Relaxed structures: Ru2Pt

In Ru2Pt, every Pt atom was replaced by Ni or Cu. Each began in the structure of Ru2Pt, and the atoms and the lattice relaxed within its symmetry.

Ru2Pt (I4/mmm), relaxed in r2SCAN+rVV10 (our DFT code):
{"group": "I4/mmm", "cell": {"a": 2.694, "c": 11.557}, "sites": [["Pt", "2a", 0, 0, 0], ["Ru", "4e", 0, 0, 0.3252]]}

Ru2Pt (I4/mmm), relaxed in vdW-DF-C09 (SIESTA):
{"group": "I4/mmm", "cell": {"a": 2.702, "c": 11.55}, "sites": [["Pt", "2a", 0, 0, 0], ["Ru", "4e", 0, 0, 0.3257]]}

Ru2Ni (I4/mmm), relaxed in r2SCAN+rVV10 (our DFT code):
{"group": "I4/mmm", "cell": {"a": 2.636, "c": 10.814}, "sites": [["Ni", "2a", 0, 0, 0], ["Ru", "4e", 0, 0, 0.3334]]}

Ru2Ni (I4/mmm), relaxed in vdW-DF-C09 (SIESTA):
{"group": "I4/mmm", "cell": {"a": 2.645, "c": 10.794}, "sites": [["Ni", "2a", 0, 0, 0], ["Ru", "4e", 0, 0, 0.3341]]}

Ru2Cu (I4/mmm), relaxed in r2SCAN+rVV10 (our DFT code):
{"group": "I4/mmm", "cell": {"a": 2.708, "c": 10.563}, "sites": [["Cu", "2a", 0, 0, 0], ["Ru", "4e", 0, 0, 0.3305]]}

Ru2Cu (I4/mmm), relaxed in vdW-DF-C09 (SIESTA):
{"group": "I4/mmm", "cell": {"a": 2.712, "c": 10.594}, "sites": [["Cu", "2a", 0, 0, 0], ["Ru", "4e", 0, 0, 0.3307]]}

Ru2Ni (I4/mmm), held on the lattice of Ru2Pt, relaxed in r2SCAN (our DFT code):
{"group": "I4/mmm", "cell": {"a": 2.702, "c": 11.596}, "sites": [["Ni", "2a", 0, 0, 0], ["Ru", "4e", 0, 0, 0.3289]]}

Ru2Ni (I4/mmm), held on the lattice of Ru2Pt, relaxed in PBEsol (our DFT code):
{"group": "I4/mmm", "cell": {"a": 2.69, "c": 11.526}, "sites": [["Ni", "2a", 0, 0, 0], ["Ru", "4e", 0, 0, 0.3293]]}

Ru2Ni (I4/mmm), held on the lattice of Ru2Pt, relaxed in r2SCAN+rVV10 (our DFT code):
{"group": "I4/mmm", "cell": {"a": 2.694, "c": 11.557}, "sites": [["Ni", "2a", 0, 0, 0], ["Ru", "4e", 0, 0, 0.3293]]}

Ru2Ni (I4/mmm), held on the lattice of Ru2Pt, relaxed in vdW-DF-C09 (SIESTA):
{"group": "I4/mmm", "cell": {"a": 2.702, "c": 11.549}, "sites": [["Ni", "2a", 0, 0, 0], ["Ru", "4e", 0, 0, 0.3303]]}
